Relaxed structures: TiSn3S8

In TiSn3S8, one S atom in 24 (site 6 of 8) was replaced by N, P or As. All runs used one cell of 36 atoms, in which the atoms and the lattice relaxed.

TiSn3S8 (P3m1), relaxed in r2SCAN+D3(BJ)-ATM:
{"group": "P3m1", "cell": {"a": 3.607, "c": 23.878}, "sites": [["S", "1a", 0, 0, 0.0043], ["S", "1a", 0, 0, 0.2585], ["S", "1a", 0, 0, 0.4957], ["S", "1a", 0, 0, 0.75], ["S", "1b", "1/3", "2/3", 0.1284], ["S", "1b", "1/3", "2/3", 0.6198], ["S", "1c", "2/3", "1/3", 0.3691], ["S", "1c", "2/3", "1/3", 0.8741], ["Sn", "1b", "1/3", "2/3", 0.8121], ["Sn", "1c", "2/3", "1/3", 0.0664], ["Sn", "1c", "2/3", "1/3", 0.5578], ["Ti", "1b", "1/3", "2/3", 0.3139]]}

N substituting for S (site 6 of 8) in TiSn3S8 (P3m1), 1 in 24, spin-polarized, relaxed in r2SCAN+D3(BJ):
{"group": "P31m", "cell": {"a": 6.22, "c": 23.587}, "sites": [["N", "1a", 0, 0, 0.5947], ["S", "1a", 0, 0, 0.1296], ["S", "2b", "1/3", "2/3", 0.1296], ["S", "2b", "1/3", "2/3", 0.6233], ["S", "3c", 0, 0.3305, 0.7478], ["S", "3c", 0, 0.3322, 0.2592], ["S", "3c", 0, 0.3333, 0.0037], ["S", "3c", 0, 0.3401, 0.497], ["S", "3c", 0, 0.6646, 0.8737], ["S", "3c", 0, 0.6656, 0.3717], ["Sn", "1a", 0, 0, 0.8119], ["Sn", "2b", "1/3", "2/3", 0.8103], ["Sn", "3c", 0, 0.6667, 0.0667], ["Sn", "3c", 0, 0.6742, 0.5603], ["Ti", "1a", 0, 0, 0.3186], ["Ti", "2b", "1/3", "2/3", 0.3141]]}

N substituting for S (site 6 of 8) in TiSn3S8 (P3m1), 1 in 24, spin-polarized, relaxed in rVV10:
{"group": "P31m", "cell": {"a": 6.341, "c": 23.281}, "sites": [["N", "1a", 0, 0, 0.5971], ["S", "1a", 0, 0, 0.1314], ["S", "2b", "1/3", "2/3", 0.1311], ["S", "2b", "1/3", "2/3", 0.6263], ["S", "3c", 0, 0.3288, 0.745], ["S", "3c", 0, 0.3321, 0.2587], ["S", "3c", 0, 0.3331, 0.001], ["S", "3c", 0, 0.3415, 0.4959], ["S", "3c", 0, 0.6634, 0.8752], ["S", "3c", 0, 0.6649, 0.3728], ["Sn", "1a", 0, 0, 0.8118], ["Sn", "2b", "1/3", "2/3", 0.8093], ["Sn", "3c", 0, 0.6668, 0.0661], ["Sn", "3c", 0, 0.6761, 0.5615], ["Ti", "1a", 0, 0, 0.323], ["Ti", "2b", "1/3", "2/3", 0.3123]]}

N substituting for S (site 6 of 8) in TiSn3S8 (P3m1), 1 in 24, spin-polarized, relaxed in r2SCAN+D3(BJ)-ATM:
{"group": "P31m", "cell": {"a": 6.227, "c": 23.783}, "sites": [["N", "1a", 0, 0, 0.4058], ["S", "1a", 0, 0, 0.8708], ["S", "2b", "1/3", "2/3", 0.3773], ["S", "2b", "1/3", "2/3", 0.8709], ["S", "3c", 0, 0.3343, 0.6287], ["S", "3c", 0, 0.3351, 0.1267], ["S", "3c", 0, 0.6599, 0.5026], ["S", "3c", 0, 0.6667, 0.9958], ["S", "3c", 0, 0.6676, 0.7403], ["S", "3c", 0, 0.6691, 0.2516], ["Sn", "1a", 0, 0, 0.1882], ["Sn", "2b", "1/3", "2/3", 0.1896], ["Sn", "3c", 0, 0.3259, 0.4399], ["Sn", "3c", 0, 0.3333, 0.9333], ["Ti", "1a", 0, 0, 0.6817], ["Ti", "2b", "1/3", "2/3", 0.6857]]}

P substituting for S (site 6 of 8) in TiSn3S8 (P3m1), 1 in 24, spin-polarized, relaxed in r2SCAN+D3(BJ):
{"group": "P31m", "cell": {"a": 6.237, "c": 23.686}, "sites": [["P", "1a", 0, 0, 0.3767], ["S", "1a", 0, 0, 0.8704], ["S", "2b", "1/3", "2/3", 0.3804], ["S", "2b", "1/3", "2/3", 0.8704], ["S", "3c", 0, 0.3327, 0.1247], ["S", "3c", 0, 0.3338, 0.6305], ["S", "3c", 0, 0.6597, 0.5076], ["S", "3c", 0, 0.666, 0.2499], ["S", "3c", 0, 0.6666, 0.9955], ["S", "3c", 0, 0.6671, 0.742], ["Sn", "1a", 0, 0, 0.1876], ["Sn", "2b", "1/3", "2/3", 0.1871], ["Sn", "3c", 0, 0.3285, 0.4439], ["Sn", "3c", 0, 0.3333, 0.933], ["Ti", "1a", 0, 0, 0.6849], ["Ti", "2b", "1/3", "2/3", 0.6867]]}

P substituting for S (site 6 of 8) in TiSn3S8 (P3m1), 1 in 24, spin-polarized, relaxed in rVV10:
{"group": "P31m", "cell": {"a": 6.363, "c": 23.376}, "sites": [["P", "1a", 0, 0, 0.3745], ["S", "1a", 0, 0, 0.8685], ["S", "2b", "1/3", "2/3", 0.3775], ["S", "2b", "1/3", "2/3", 0.8687], ["S", "3c", 0, 0.3329, 0.1229], ["S", "3c", 0, 0.3347, 0.6296], ["S", "3c", 0, 0.6589, 0.5092], ["S", "3c", 0, 0.6664, 0.2525], ["S", "3c", 0, 0.6667, 0.998], ["S", "3c", 0, 0.6676, 0.7426], ["Sn", "1a", 0, 0, 0.1878], ["Sn", "2b", "1/3", "2/3", 0.1876], ["Sn", "3c", 0, 0.3289, 0.4431], ["Sn", "3c", 0, 0.3333, 0.9333], ["Ti", "1a", 0, 0, 0.6796], ["Ti", "2b", "1/3", "2/3", 0.6893]]}

P substituting for S (site 6 of 8) in TiSn3S8 (P3m1), 1 in 24, spin-polarized, relaxed in r2SCAN+D3(BJ)-ATM:
{"group": "P31m", "cell": {"a": 6.243, "c": 23.877}, "sites": [["P", "1a", 0, 0, 0.3773], ["S", "1a", 0, 0, 0.8708], ["S", "2b", "1/3", "2/3", 0.381], ["S", "2b", "1/3", "2/3", 0.8708], ["S", "3c", 0, 0.3327, 0.1251], ["S", "3c", 0, 0.3335, 0.6309], ["S", "3c", 0, 0.6596, 0.5073], ["S", "3c", 0, 0.666, 0.2493], ["S", "3c", 0, 0.6666, 0.995], ["S", "3c", 0, 0.6668, 0.7415], ["Sn", "1a", 0, 0, 0.1875], ["Sn", "2b", "1/3", "2/3", 0.1871], ["Sn", "3c", 0, 0.3284, 0.4441], ["Sn", "3c", 0, 0.3333, 0.9329], ["Ti", "1a", 0, 0, 0.6859], ["Ti", "2b", "1/3", "2/3", 0.6861]]}

As substituting for S (site 6 of 8) in TiSn3S8 (P3m1), 1 in 24, spin-polarized, relaxed in r2SCAN+D3(BJ):
{"group": "P31m", "cell": {"a": 6.24, "c": 23.819}, "sites": [["As", "1a", 0, 0, 0.3722], ["S", "1a", 0, 0, 0.8708], ["S", "2b", "1/3", "2/3", 0.3809], ["S", "2b", "1/3", "2/3", 0.8709], ["S", "3c", 0, 0.3324, 0.1237], ["S", "3c", 0, 0.3345, 0.6319], ["S", "3c", 0, 0.6603, 0.508], ["S", "3c", 0, 0.6654, 0.2482], ["S", "3c", 0, 0.6667, 0.9952], ["S", "3c", 0, 0.6678, 0.7428], ["Sn", "1a", 0, 0, 0.1863], ["Sn", "2b", "1/3", "2/3", 0.1857], ["Sn", "3c", 0, 0.3306, 0.4451], ["Sn", "3c", 0, 0.3333, 0.933], ["Ti", "1a", 0, 0, 0.6836], ["Ti", "2b", "1/3", "2/3", 0.6891]]}

As substituting for S (site 6 of 8) in TiSn3S8 (P3m1), 1 in 24, spin-polarized, relaxed in rVV10:
{"group": "P31m", "cell": {"a": 6.364, "c": 23.56}, "sites": [["As", "1a", 0, 0, 0.6313], ["S", "1a", 0, 0, 0.1307], ["S", "2b", "1/3", "2/3", 0.1305], ["S", "2b", "1/3", "2/3", 0.622], ["S", "3c", 0, 0.3327, 0.2563], ["S", "3c", 0, 0.3333, 0.0022], ["S", "3c", 0, 0.3343, 0.7496], ["S", "3c", 0, 0.3404, 0.4907], ["S", "3c", 0, 0.6654, 0.3686], ["S", "3c", 0, 0.6674, 0.8781], ["Sn", "1a", 0, 0, 0.8138], ["Sn", "2b", "1/3", "2/3", 0.8142], ["Sn", "3c", 0, 0.6667, 0.0665], ["Sn", "3c", 0, 0.6687, 0.5557], ["Ti", "1a", 0, 0, 0.3203], ["Ti", "2b", "1/3", "2/3", 0.3087]]}

As substituting for S (site 6 of 8) in TiSn3S8 (P3m1), 1 in 24, spin-polarized, relaxed in r2SCAN+D3(BJ)-ATM:
{"group": "P31m", "cell": {"a": 6.246, "c": 24.027}, "sites": [["As", "1a", 0, 0, 0.3727], ["S", "1a", 0, 0, 0.8714], ["S", "2b", "1/3", "2/3", 0.3815], ["S", "2b", "1/3", "2/3", 0.8715], ["S", "3c", 0, 0.3325, 0.1243], ["S", "3c", 0, 0.3342, 0.6323], ["S", "3c", 0, 0.6603, 0.5075], ["S", "3c", 0, 0.6656, 0.2477], ["S", "3c", 0, 0.6667, 0.9948], ["S", "3c", 0, 0.6675, 0.7423], ["Sn", "1a", 0, 0, 0.1862], ["Sn", "2b", "1/3", "2/3", 0.1857], ["Sn", "3c", 0, 0.3305, 0.4451], ["Sn", "3c", 0, 0.3333, 0.9331], ["Ti", "1a", 0, 0, 0.684], ["Ti", "2b", "1/3", "2/3", 0.6888]]}
